Relaxed structures: Pb2HgSnTe4

In Pb2HgSnTe4, a fraction x of the Te atoms was replaced by Se. Every composition used one cell of 8 atoms with 4 of these sites, and the atoms and the lattice relaxed.

Pb2HgSnTe3Se (Pm), relaxed in r2SCAN (VASP):
{"group": "Pm", "cell": {"a": 7.72, "b": 4.541, "c": 7.758, "beta": 103.67}, "sites": [["Hg", "1b", 0.9291, 0.5, 0.4312], ["Pb", "1a", 0.0106, 0, 0.9874], ["Pb", "1b", 0.4816, 0.5, 0.9766], ["Se", "1a", 0.2937, 0, 0.7794], ["Sn", "1a", 0.4846, 0, 0.5164], ["Te", "1a", 0.7435, 0, 0.2425], ["Te", "1b", 0.2602, 0.5, 0.3123], ["Te", "1b", 0.7967, 0.5, 0.7543]]}

Pb2HgSnTe2Se2 (P2/m), unstable to distortion according to a learned potential, relaxed in PBEsol (GPAW):
{"group": "P2/m", "cell": {"a": 7.615, "b": 4.266, "c": 7.649, "beta": 111.71}, "sites": [["Hg", "1e", 0.5, 0.5, 0], ["Pb", "1a", 0, 0, 0], ["Pb", "1f", 0, 0.5, 0.5], ["Se", "2n", 0.2488, 0.5, 0.2647], ["Sn", "1g", 0.5, 0, 0.5], ["Te", "2m", 0.2704, 0, 0.7654]]}

Pb2HgSnTeSe3 (Pm), unstable to distortion according to a learned potential, relaxed in PBEsol (GPAW):
{"group": "Pm", "cell": {"a": 7.497, "b": 4.227, "c": 7.536, "beta": 111.6}, "sites": [["Hg", "1b", 0.5147, 0.5, 0.9666], ["Pb", "1a", 0.0092, 0, 0.9999], ["Pb", "1b", 0.0153, 0.5, 0.5068], ["Se", "1a", 0.2605, 0, 0.7724], ["Se", "1b", 0.2456, 0.5, 0.2673], ["Se", "1b", 0.7441, 0.5, 0.742], ["Sn", "1a", 0.4939, 0, 0.5055], ["Te", "1a", 0.7169, 0, 0.2395]]}
